Relaxed structures: Cd4ZnS4Te

Films of Cd4ZnS4Te with (100) faces were cut to different thicknesses. Each has the bulk's composition, and bare surfaces. Indices refer to the conventional cell of the ordered crystal (I-4m2). The in-plane lattice was held at the bulk's, and all atoms relaxed.

Cd4ZnS4Te (I-4m2), relaxed in HSE06:
{"group": "I-4m2", "cell": {"a": 4.191, "c": 29.63}, "sites": [["Cd", "4e", 0, 0, 0.1882], ["Cd", "4e", 0, 0, 0.4107], ["S", "4f", 0, 0.5, 0.0402], ["S", "4f", 0, 0.5, 0.6387], ["Te", "2c", 0, 0.5, 0.25], ["Zn", "2a", 0, 0, 0]]}

The (100) surface of Cd4ZnS4Te (I-4m2), 4.1 Å film, relaxed in HSE06:
20
Lattice="29.6379 0 0 0 4.1906 0 0 0 15.0711" pbc="T T F"
Te 7.534 0 5.121
Cd 8.76 2.096 6.384
S 1.557 0 6.467
S 13.782 0 6.545
S 19.696 0 6.838
S 25.216 0 6.87
Cd 5.748 0 7.22
Cd 2.674 2.096 7.154
Zn 14.596 2.096 7.224
Cd 26.397 2.096 7.447
Cd 11.578 0 7.624
Zn 29.415 0 7.847
Cd 17.493 0 7.917
Cd 20.567 2.096 7.851
S 4.877 2.096 8.233
S 10.397 2.096 8.201
S 28.601 2.096 8.526
S 16.376 2.096 8.604
Cd 23.579 0 8.687
Te 22.353 2.096 9.95

The (100) surface of Cd4ZnS4Te (I-4m2), 4.1 Å film, relaxed in PBEsol:
20
Lattice="29.2799 0 0 0 4.1465 0 0 0 15.0711" pbc="T T F"
Te 7.454 0 5.2
S 1.515 0 6.482
S 13.615 0 6.478
Cd 8.659 2.074 6.491
S 19.441 0 6.766
S 24.946 0 6.792
Cd 2.632 2.074 7.194
Zn 14.414 2.074 7.185
Cd 5.665 0 7.269
Cd 26.099 2.074 7.453
Cd 11.459 0 7.618
Cd 20.305 2.074 7.803
Cd 17.272 0 7.877
Zn 29.054 0 7.886
S 4.801 2.074 8.305
S 10.306 2.074 8.279
Cd 23.298 0 8.58
S 16.154 2.074 8.589
S 28.255 2.074 8.593
Te 22.094 2.074 9.871

The (100) surface of Cd4ZnS4Te (I-4m2), 4.1 Å film, relaxed in r2SCAN:
20
Lattice="29.5309 0 0 0 4.1839 0 0 0 15.0711" pbc="T T F"
Te 7.508 0 5.151
Cd 8.716 2.092 6.444
S 1.543 0 6.473
S 13.747 0 6.527
S 19.62 0 6.787
S 25.141 0 6.827
Cd 5.717 0 7.246
Cd 2.658 2.092 7.186
Zn 14.544 2.092 7.215
Cd 26.312 2.092 7.45
Cd 11.547 0 7.621
Cd 20.482 2.092 7.825
Cd 17.423 0 7.885
Zn 29.309 0 7.857
S 10.376 2.092 8.244
S 4.854 2.092 8.284
S 28.513 2.092 8.544
Cd 23.481 0 8.627
S 16.309 2.092 8.598
Te 22.273 2.092 9.92

The (100) surface of Cd4ZnS4Te (I-4m2), 6.2 Å film, relaxed in HSE06 (doubtful: the cells may differ in a second way, such as a distortion that only some of them made, so their differences needn't come from the stated change):
30
Lattice="29.6379 0 0 0 4.1906 0 0 0 17.1422" pbc="T T F"
Te 7.358 0 6.06
S 13.595 0 6.426
S 18.94 0 6.375
S 25.57 0 6.404
S 1.372 0 6.503
Cd 8.908 2.096 6.836
Cd 20.185 2.096 6.775
Cd 2.606 2.096 6.892
Zn 14.524 2.096 6.909
Cd 26.79 2.096 6.85
Zn 0.245 0 8.571
Cd 6.012 0 8.571
Cd 12.216 0 8.571
Cd 17.646 0 8.571
Cd 24.224 0 8.571
S 4.484 2.096 8.571
S 10.713 2.096 8.571
S 16.144 2.096 8.571
Te 22.329 2.096 8.571
S 28.634 2.096 8.571
Zn 14.524 2.096 10.233
Cd 2.606 2.096 10.251
Cd 8.908 2.096 10.306
Cd 26.79 2.096 10.292
Cd 20.185 2.096 10.367
S 1.372 0 10.64
S 13.595 0 10.716
S 25.57 0 10.738
S 18.94 0 10.768
Te 7.358 0 11.082

The (100) surface of Cd4ZnS4Te (I-4m2), 6.2 Å film, relaxed in PBEsol (doubtful: the cells may differ in a second way, such as a distortion that only some of them made, so their differences needn't come from the stated change):
30
Lattice="29.2799 0 0 0 4.1465 0 0 0 17.1422" pbc="T T F"
Te 7.27 0 6.068
S 13.432 0 6.417
S 18.683 0 6.368
S 25.241 0 6.397
S 1.338 0 6.508
Cd 19.915 2.074 6.83
Cd 2.567 2.074 6.945
Cd 8.801 2.074 6.889
Zn 14.337 2.074 6.947
Cd 26.448 2.074 6.904
Zn 0.26 0 8.571
Cd 5.982 0 8.571
Cd 12.112 0 8.571
Cd 17.448 0 8.571
Cd 23.951 0 8.571
S 4.462 2.074 8.571
S 10.621 2.074 8.571
S 15.959 2.074 8.571
Te 22.069 2.074 8.571
S 28.31 2.074 8.571
Cd 2.567 2.074 10.197
Zn 14.337 2.074 10.195
Cd 26.448 2.074 10.239
Cd 8.801 2.074 10.253
Cd 19.915 2.074 10.312
S 1.338 0 10.634
S 13.432 0 10.725
S 25.241 0 10.745
S 18.683 0 10.774
Te 7.27 0 11.074

The (100) surface of Cd4ZnS4Te (I-4m2), 6.2 Å film, relaxed in r2SCAN (doubtful: the cells may differ in a second way, such as a distortion that only some of them made, so their differences needn't come from the stated change):
30
Lattice="29.5309 0 0 0 4.1839 0 0 0 17.1422" pbc="T T F"
Te 7.335 0 6.052
S 13.558 0 6.411
S 18.842 0 6.366
S 25.48 0 6.394
S 1.35 0 6.503
Cd 20.085 2.092 6.804
Cd 2.587 2.092 6.913
Cd 8.88 2.092 6.857
Zn 14.46 2.092 6.92
Cd 26.699 2.092 6.868
Zn 0.256 0 8.571
Cd 6.015 0 8.571
Cd 12.206 0 8.571
Cd 17.571 0 8.571
Cd 24.153 0 8.571
S 4.482 2.092 8.571
S 10.702 2.092 8.571
S 16.069 2.092 8.571
Te 22.251 2.092 8.571
S 28.557 2.092 8.571
Cd 2.587 2.092 10.229
Zn 14.46 2.092 10.222
Cd 8.88 2.092 10.285
Cd 20.085 2.092 10.339
Cd 26.699 2.092 10.274
S 1.35 0 10.639
S 13.558 0 10.731
S 25.48 0 10.748
S 18.842 0 10.776
Te 7.335 0 11.09

The (100) surface of Cd4ZnS4Te (I-4m2), 8.3 Å film, relaxed in HSE06:
40
Lattice="29.6379 0 0 0 4.1906 0 0 0 19.2132" pbc="T T F"
S 25.59 0 5.946
Te 7.588 0 6.221
S 1.47 0 6.344
S 18.704 0 6.275
Cd 26.739 2.096 6.58
Cd 19.953 2.096 6.673
S 13.577 0 6.769
Cd 2.613 2.096 6.967
Cd 8.946 2.096 7.339
Zn 14.476 2.096 7.315
Cd 24.051 0 7.914
Zn 0.134 0 8.232
Te 22.226 2.096 8.257
S 28.543 2.096 8.299
Cd 5.919 0 8.458
Cd 17.594 0 8.528
S 4.434 2.096 8.673
Cd 12.152 0 8.843
S 16.156 2.096 8.895
S 10.693 2.096 9.096
S 25.512 0.001 10.117
S 1.338 0.001 10.318
Cd 26.971 2.096 10.37
S 19.253 0.001 10.541
Cd 2.775 2.096 10.685
Cd 20.738 2.096 10.755
S 13.724 0.001 10.915
Te 7.407 0.001 10.957
Zn 14.953 2.096 10.981
Cd 9.232 2.096 11.299
Cd 23.765 0.001 11.874
Zn 29.295 0.001 11.898
Cd 17.432 0.001 12.247
S 28.396 2.096 12.444
Cd 5.134 0.001 12.541
Cd 11.92 0.001 12.634
S 3.885 2.096 12.938
S 16.289 2.096 12.87
Te 22.407 2.096 12.992
S 10.772 2.096 13.267

The (100) surface of Cd4ZnS4Te (I-4m2), 8.3 Å film, relaxed in PBEsol:
40
Lattice="29.2799 0 0 0 4.1465 0 0 0 19.2132" pbc="T T F"
S 25.273 0.001 5.946
Te 7.507 0.001 6.234
S 18.448 0.001 6.288
S 1.444 0 6.35
Cd 26.393 2.074 6.646
Cd 19.685 2.074 6.75
S 13.413 0.001 6.778
Cd 2.566 2.074 7.031
Cd 8.825 2.074 7.402
Zn 14.285 2.074 7.371
Cd 23.774 0.001 7.92
Zn 0.142 0 8.235
Te 21.963 2.074 8.283
S 28.218 2.074 8.311
Cd 5.869 0.001 8.46
Cd 17.388 0.001 8.543
S 4.399 2.074 8.691
Cd 12.024 0.001 8.854
S 15.963 2.074 8.922
S 10.579 2.074 9.123
S 25.219 0 10.09
S 1.323 0 10.292
Cd 26.664 2.074 10.36
S 19.039 0 10.522
Cd 2.748 2.074 10.67
Cd 20.509 2.074 10.753
Te 7.323 0 10.93
S 13.579 0.001 10.903
Zn 14.782 2.074 10.979
Cd 9.134 2.074 11.293
Cd 23.465 0 11.812
Zn 28.925 0 11.842
Cd 17.206 0.001 12.182
S 28.053 2.073 12.435
Cd 5.045 0 12.464
Cd 11.753 0 12.568
S 3.808 2.073 12.925
S 16.084 2.074 12.863
Te 22.147 2.073 12.98
S 10.633 2.074 13.267

The (100) surface of Cd4ZnS4Te (I-4m2), 8.3 Å film, relaxed in r2SCAN:
40
Lattice="29.5309 0 0 0 4.1839 0 0 0 19.2132" pbc="T T F"
S 25.504 0.001 5.926
Te 7.57 0.001 6.216
S 1.449 0 6.338
S 18.605 0.001 6.268
Cd 26.64 2.093 6.598
Cd 19.851 2.093 6.709
S 13.551 0.001 6.765
Cd 2.583 2.092 6.997
Zn 14.42 2.093 7.338
Cd 8.907 2.093 7.372
Cd 23.979 0.001 7.903
Zn 0.135 0 8.225
Te 22.149 2.093 8.257
S 28.459 2.092 8.299
Cd 5.909 0.001 8.455
Cd 17.521 0.001 8.53
S 4.422 2.092 8.683
Cd 12.13 0.001 8.843
S 16.087 2.093 8.915
S 10.672 2.093 9.112
S 25.438 0 10.101
S 1.322 0 10.299
Cd 26.895 2.092 10.37
S 19.188 0 10.53
Cd 2.756 2.092 10.683
Cd 20.674 2.092 10.758
S 13.694 0.001 10.915
Te 7.384 0 10.956
Zn 14.9 2.093 10.988
Cd 9.214 2.092 11.31
Cd 23.672 0 11.842
Zn 29.186 0 11.875
Cd 17.349 0.001 12.216
S 28.316 2.092 12.448
Cd 5.086 0 12.504
Cd 11.874 0 12.616
S 3.84 2.092 12.945
S 16.214 2.093 12.875
Te 22.335 2.092 12.997
S 10.738 2.092 13.288
